Relaxed structures: Zn5Se4Te

In Zn5Se4Te, one Zn atom in 15 (next to 3 Se and 1 Te) was replaced by Fe or Ga. All runs used one cell of 30 atoms, in which the atoms and the lattice relaxed.

Zn5Se4Te (Cm), relaxed in r2SCAN:
{"group": "Cm", "cell": {"a": 7.041, "b": 20.365, "c": 4.073, "beta": 125.33}, "sites": [["Se", "4b", 0.2492, 0.1034, 0.7492], ["Se", "4b", 0.2509, 0.2972, 0.7509], ["Te", "2a", 0.2506, 0.5, 0.7506], ["Zn", "2a", 0.4709, 0, 0.9709], ["Zn", "4b", 0.0069, 0.1065, 0.0069], ["Zn", "4b", 0.0073, 0.3001, 0.0073]]}

Zn5Se4Te (Cm), relaxed in PBEsol:
{"group": "Cm", "cell": {"a": 6.998, "b": 20.238, "c": 4.047, "beta": 125.31}, "sites": [["Se", "4b", 0.2491, 0.1034, 0.7491], ["Se", "4b", 0.2509, 0.2971, 0.7509], ["Te", "2a", 0.2508, 0.5, 0.7507], ["Zn", "2a", 0.4708, 0, 0.9708], ["Zn", "4b", 0.0068, 0.1065, 0.0068], ["Zn", "4b", 0.0074, 0.3002, 0.0075]]}

Zn5Se4Te (Cm), relaxed in r2SCAN+rVV10:
{"group": "Cm", "cell": {"a": 7.008, "b": 20.272, "c": 4.054, "beta": 125.33}, "sites": [["Se", "4b", 0.2492, 0.1035, 0.7491], ["Se", "4b", 0.2509, 0.2971, 0.7509], ["Te", "2a", 0.2507, 0.5, 0.7506], ["Zn", "2a", 0.4702, 0, 0.9703], ["Zn", "4b", 0.0068, 0.1066, 0.0068], ["Zn", "4b", 0.0077, 0.3002, 0.0077]]}

Zn5Se4Te (started in Cm), relaxed in HISS:
{"group": "Imm2", "cell": {"a": 4.07, "b": 20.352, "c": 5.744}, "sites": [["Se", "4d", 0, 0.1034, 0.2507], ["Se", "4d", 0, 0.2973, 0.249], ["Te", "2b", 0, 0.5, 0.2494], ["Zn", "2a", 0, 0, 0.0289], ["Zn", "4d", 0, 0.1999, 0.9929], ["Zn", "4d", 0, 0.3935, 0.993]]}

Zn5Se4Te (started in Cm), relaxed in HSE06:
{"group": "Imm2", "cell": {"a": 4.097, "b": 20.486, "c": 5.781}, "sites": [["Se", "4d", 0, 0.2027, 0.2491], ["Se", "4d", 0, 0.3967, 0.2508], ["Te", "2a", 0, 0, 0.2494], ["Zn", "2b", 0, 0.5, 0.0287], ["Zn", "4d", 0, 0.1065, 0.9932], ["Zn", "4d", 0, 0.3001, 0.9931]]}

Fe substituting for Zn (next to 3 Se and 1 Te) in Zn5Se4Te (Cm), 1 in 15, spin-polarized, relaxed in r2SCAN:
30
Lattice="-4.0787 0.0072 -5.7375 -8.1556 0.0153 5.7362 -2.0581 10.1938 -2.8682" pbc="T T T"
Te -4.067 0.032 -4.329
Se -8.171 4.147 -4.304
Se -4.107 4.143 -4.317
Se -8.168 8.099 -4.301
Se -4.093 8.094 -4.296
Zn -10.207 4.094 -2.906
Zn -6.131 4.09 -2.905
Zn -10.206 8.036 -2.905
Zn -6.131 8.026 -2.91
Zn -6.104 0.011 -2.709
Zn -2.049 0.004 -2.7
Se -10.171 2.111 -1.431
Se -6.118 2.116 -1.432
Se -2.058 2.122 -1.428
Se -10.209 6.073 -1.434
Se -6.135 6.07 -1.434
Se -2.058 6.061 -1.442
Te -10.21 10.203 -1.425
Te -6.126 10.196 -1.44
Fe -12.224 2.215 -0.089
Zn -8.14 2.177 -0.029
Zn -4.091 2.178 -0.036
Zn -12.254 6.145 -0.04
Zn -8.171 6.125 -0.034
Zn -4.093 6.123 -0.041
Zn -8.16 10.186 0.165
Se -8.169 4.141 1.436
Se -8.17 8.089 1.448
Zn -10.222 4.094 2.82
Zn -10.213 8.045 2.84

Fe substituting for Zn (next to 3 Se and 1 Te) in Zn5Se4Te (Cm), 1 in 15, spin-polarized, relaxed in PBEsol:
30
Lattice="-4.0429 0.0019 -5.7071 -8.0873 0.001 5.7082 -2.0238 10.1072 -2.8552" pbc="T T T"
Zn -8.08 10.107 -5.545
Te -4.047 0.057 -4.316
Se -8.087 4.101 -4.285
Se -4.051 4.07 -4.301
Se -8.086 8.02 -4.278
Se -4.047 8.017 -4.276
Zn -10.109 4.036 -2.895
Zn -6.065 4.039 -2.895
Zn -10.109 7.955 -2.891
Zn -6.067 7.951 -2.892
Zn -2.037 0.002 -2.687
Se -10.117 2.09 -1.408
Se -6.061 2.087 -1.421
Se -2 2.09 -1.405
Se -10.11 6.005 -1.43
Se -6.068 6.005 -1.43
Se -2.025 6.011 -1.434
Te -10.114 10.107 -1.426
Te -6.066 10.106 -1.431
Fe -12.122 2.175 -0.07
Zn -8.081 2.151 -0.036
Zn -4.039 2.152 -0.04
Zn -12.133 6.061 -0.038
Zn -8.091 6.067 -0.038
Zn -4.045 6.066 -0.043
Se -8.09 4.099 1.425
Se -8.091 8.019 1.437
Zn -10.118 4.035 2.813
Zn -10.112 7.969 2.825
Zn -6.064 0 3.025

Fe substituting for Zn (next to 3 Se and 1 Te) in Zn5Se4Te (Cm), 1 in 15, spin-polarized, relaxed in r2SCAN+rVV10:
30
Lattice="-4.0599 0.0077 -5.7092 -8.118 0.016 5.7079 -2.0497 10.1475 -2.8542" pbc="T T T"
Te -4.048 0.035 -4.309
Se -8.134 4.131 -4.282
Se -4.09 4.126 -4.297
Se -8.131 8.062 -4.28
Se -4.075 8.057 -4.275
Zn -10.161 4.075 -2.893
Zn -6.104 4.07 -2.892
Zn -10.159 8 -2.89
Zn -6.104 7.988 -2.896
Zn -6.075 0.012 -2.692
Zn -2.04 0.005 -2.682
Se -10.122 2.103 -1.424
Se -6.09 2.108 -1.425
Se -2.049 2.114 -1.421
Se -10.163 6.045 -1.427
Se -6.108 6.04 -1.426
Se -2.049 6.031 -1.435
Te -6.098 10.15 -1.434
Te -10.163 10.158 -1.418
Fe -12.167 2.208 -0.09
Zn -8.101 2.169 -0.028
Zn -4.072 2.169 -0.035
Zn -12.199 6.12 -0.043
Zn -8.134 6.099 -0.036
Zn -4.075 6.096 -0.043
Zn -8.123 10.139 0.169
Se -8.132 4.125 1.43
Se -8.133 8.052 1.442
Zn -10.177 4.075 2.803
Zn -10.167 8.009 2.826

Fe substituting for Zn (next to 3 Se and 1 Te) in Zn5Se4Te (Cm), 1 in 15, spin-polarized, relaxed in HISS:
30
Lattice="-4.0795 0.0043 -5.745 -8.1588 0.0123 5.7448 -2.0536 10.1953 -2.8702" pbc="T T T"
Te -6.125 10.188 -7.183
Zn -8.166 10.199 -5.578
Zn -4.098 10.193 -5.575
Se -8.168 4.145 -4.314
Se -4.105 4.17 -4.302
Se -8.17 8.095 -4.3
Se -4.088 8.094 -4.298
Zn -10.203 4.093 -2.914
Zn -6.136 4.092 -2.9
Zn -10.208 8.033 -2.905
Zn -6.129 8.026 -2.913
Se -10.154 2.106 -1.451
Se -6.121 2.113 -1.435
Se -2.081 2.118 -1.448
Se -10.209 6.071 -1.435
Se -6.134 6.073 -1.432
Se -2.051 6.061 -1.439
Te -10.208 10.202 -1.427
Te -6.122 10.196 -1.444
Fe -12.23 2.21 -0.077
Zn -8.141 2.175 -0.03
Zn -4.097 2.177 -0.037
Zn -8.171 6.124 -0.031
Zn -4.09 6.124 -0.039
Zn -12.253 6.15 -0.038
Zn -8.156 10.183 0.159
Se -8.168 4.138 1.438
Se -8.168 8.089 1.449
Zn -10.219 4.098 2.827
Zn -10.21 8.032 2.84

Fe substituting for Zn (next to 3 Se and 1 Te) in Zn5Se4Te (Cm), 1 in 15, spin-polarized, relaxed in HSE06:
30
Lattice="-4.1043 0.005 -5.7787 -8.2077 0.0126 5.7781 -2.0668 10.2577 -2.8878" pbc="T T T"
Zn -8.213 10.264 -5.616
Zn -4.126 10.258 -5.61
Te -4.095 0.009 -4.348
Se -8.219 4.17 -4.337
Se -4.129 4.181 -4.337
Se -8.219 8.147 -4.328
Se -4.115 8.145 -4.325
Zn -10.267 4.117 -2.928
Zn -6.171 4.115 -2.92
Zn -10.269 8.083 -2.924
Zn -6.167 8.076 -2.93
Se -10.226 2.119 -1.45
Te -6.161 10.259 -1.452
Se -6.157 2.125 -1.443
Se -2.082 2.131 -1.447
Se -10.271 6.109 -1.444
Se -6.171 6.108 -1.443
Se -2.065 6.1 -1.449
Te -10.271 10.265 -1.437
Fe -12.303 2.224 -0.081
Zn -8.192 2.188 -0.03
Zn -4.119 2.19 -0.036
Zn -12.328 6.184 -0.038
Zn -8.22 6.162 -0.032
Zn -4.115 6.162 -0.039
Zn -8.208 10.247 0.161
Se -8.218 4.164 1.447
Se -8.218 8.14 1.457
Zn -10.282 4.119 2.844
Zn -10.273 8.087 2.858

Ga substituting for Zn (next to 3 Se and 1 Te) in Zn5Se4Te (Cm), 1 in 15, relaxed in r2SCAN:
30
Lattice="-4.1186 -0.0058 -5.7672 -8.2197 0.0044 5.7547 -2.0582 10.1955 -2.8741" pbc="T T T"
Te -6.186 10.152 -7.183
Zn -8.25 10.187 -5.588
Zn -4.125 10.172 -5.603
Se -8.224 4.14 -4.34
Se -4.125 4.18 -4.287
Se -8.236 8.081 -4.308
Se -4.115 8.081 -4.309
Zn -10.262 4.092 -2.936
Zn -6.196 4.091 -2.91
Zn -10.279 8.016 -2.909
Zn -6.175 8.014 -2.932
Se -10.168 2.095 -1.479
Se -2.174 2.101 -1.485
Te -6.159 10.186 -1.453
Se -6.175 2.106 -1.45
Se -10.274 6.053 -1.43
Se -6.178 6.067 -1.431
Se -2.053 6.068 -1.432
Te -10.274 10.193 -1.421
Ga -12.346 2.191 -0.121
Zn -12.34 6.139 -0.059
Zn -8.178 2.17 -0.028
Zn -4.166 2.175 -0.038
Zn -8.221 6.119 -0.028
Zn -4.115 6.13 -0.048
Zn -8.198 10.168 0.153
Se -8.215 4.131 1.455
Se -8.212 8.085 1.465
Zn -10.278 4.105 2.835
Zn -10.282 8.011 2.818

Ga substituting for Zn (next to 3 Se and 1 Te) in Zn5Se4Te (Cm), 1 in 15, relaxed in PBEsol:
30
Lattice="-4.0934 -0.0032 -5.7352 -8.1649 0.0018 5.7196 -2.0455 10.1335 -2.8627" pbc="T T T"
Te -6.145 10.084 -7.137
Zn -8.203 10.127 -5.557
Zn -4.089 10.111 -5.57
Se -8.173 4.119 -4.318
Se -4.098 4.152 -4.269
Se -8.183 8.035 -4.289
Se -4.089 8.031 -4.288
Zn -10.201 4.069 -2.927
Zn -6.158 4.063 -2.901
Zn -10.214 7.967 -2.902
Zn -6.137 7.966 -2.921
Se -10.118 2.085 -1.47
Se -2.145 2.091 -1.471
Se -6.134 2.095 -1.443
Se -10.208 6.017 -1.429
Se -6.136 6.028 -1.43
Se -2.041 6.03 -1.429
Te -10.208 10.131 -1.426
Te -6.12 10.125 -1.45
Ga -12.266 2.163 -0.108
Zn -12.26 6.1 -0.07
Zn -4.089 6.094 -0.054
Zn -8.129 2.158 -0.032
Zn -4.136 2.162 -0.036
Zn -8.168 6.085 -0.038
Zn -8.15 10.107 0.145
Se -8.16 4.11 1.437
Se -8.158 8.038 1.449
Zn -10.204 4.078 2.81
Zn -10.213 7.958 2.792

Ga substituting for Zn (next to 3 Se and 1 Te) in Zn5Se4Te (Cm), 1 in 15, relaxed in r2SCAN+rVV10:
30
Lattice="-4.1011 -0.0061 -5.7368 -8.1849 0.0044 5.7245 -2.0492 10.1447 -2.8586" pbc="T T T"
Te -6.161 10.106 -7.149
Zn -8.215 10.137 -5.556
Zn -4.109 10.122 -5.57
Se -8.189 4.122 -4.317
Se -4.109 4.159 -4.266
Se -8.201 8.04 -4.285
Se -4.099 8.039 -4.287
Zn -10.217 4.071 -2.922
Zn -6.17 4.067 -2.898
Zn -10.234 7.975 -2.891
Zn -6.15 7.971 -2.919
Se -10.119 2.085 -1.469
Se -2.17 2.092 -1.476
Se -6.149 2.096 -1.442
Se -10.229 6.02 -1.419
Se -6.152 6.034 -1.423
Se -2.045 6.037 -1.425
Te -10.229 10.141 -1.409
Te -6.133 10.133 -1.445
Ga -12.293 2.183 -0.129
Zn -12.288 6.108 -0.063
Zn -4.098 6.102 -0.052
Zn -8.14 2.159 -0.024
Zn -4.151 2.165 -0.034
Zn -8.185 6.089 -0.028
Zn -8.161 10.117 0.158
Se -8.178 4.112 1.451
Se -8.176 8.043 1.461
Zn -10.234 4.083 2.817
Zn -10.239 7.973 2.802

Ga substituting for Zn (next to 3 Se and 1 Te) in Zn5Se4Te (Cm), 1 in 15, relaxed in HSE06:
30
Lattice="-4.1326 -0.0056 -5.8043 -8.262 0.0049 5.802 -2.0657 10.262 -2.8926" pbc="T T T"
Te -6.212 10.213 -7.229
Zn -4.14 10.238 -5.639
Zn -8.283 10.252 -5.617
Se -8.256 4.165 -4.365
Se -4.143 4.208 -4.316
Se -8.271 8.133 -4.329
Se -4.131 8.135 -4.336
Zn -10.306 4.118 -2.951
Zn -6.22 4.122 -2.919
Zn -10.325 8.072 -2.921
Zn -6.199 8.07 -2.944
Se -10.222 2.108 -1.486
Se -6.201 2.12 -1.456
Se -2.172 2.113 -1.493
Te -6.185 10.254 -1.459
Se -10.323 6.095 -1.436
Se -6.206 6.113 -1.433
Se -2.061 6.108 -1.44
Te -10.324 10.261 -1.427
Ga -12.398 2.201 -0.1
Zn -8.219 2.183 -0.027
Zn -4.177 2.189 -0.037
Zn -12.395 6.181 -0.045
Zn -8.261 6.159 -0.019
Zn -4.132 6.169 -0.041
Zn -8.236 10.236 0.154
Se -8.256 4.156 1.467
Se -8.255 8.141 1.478
Zn -10.33 8.062 2.85
Zn -10.329 4.132 2.865
